Orthorhombic GaTaSe4 from first principles

GaTaSe4 was modelled from CrTaSe4 (Cmmm; itself made from NbO2 by substitution) by replacing Cr by Ga.

Structure relaxed by PBE in the program GPAW. Relaxed separately: the machine-learned potential PET-OMat-S.

Computing times, on virtual CPUs of a shared server
Method | k-points | One run
PBE (GPAW) | 6×6×11 | 2.4 min on 2 CPUs
r2SCAN+rVV10 (VASP) | 6×6×11 | not given
PET-OMat-S | n/a | under 1 s on 1 CPU
One run is the wall time to compute the 6-atom cell from scratch, at fixed geometry with those k-points, plus any analysis of its bands, orbitals and charges, which differs between methods.

A machine-learned potential finds that this structure, once disturbed, distorts and gains at least 93 meV per atom. The density of states is a broadened average over interpolated bands, and can be 20% or more from the value at the Fermi level itself.

{"space_group": "Cmmm (No. 65)", "abc_angstrom": [8.6, 9.35, 3.682], "angles": [90, 90, 90], "sites": [["Ga", "2a", 0, 0, 0], ["Se", "4i", 0, 0.3083, 0], ["Se", "4h", 0.1969, 0, 0.5], ["Ta", "2c", 0, 0.5, 0.5]]}

At 0 K, PET-OMat-S finds it unstable, with imaginary vibration at the zone centre (down to 91i cm⁻¹).

Formation energy (eV/atom): PBE gives −0.465, PET-OMat-S gives −0.459
Volume per atom (Å³): PBE gives 24.67, PET-OMat-S gives 24.88
Density of states at E_F (states/eV per atom): PBE gives 0.19

It has no band gap in PBE, and the states at the Fermi level are mainly Se p and Ta d.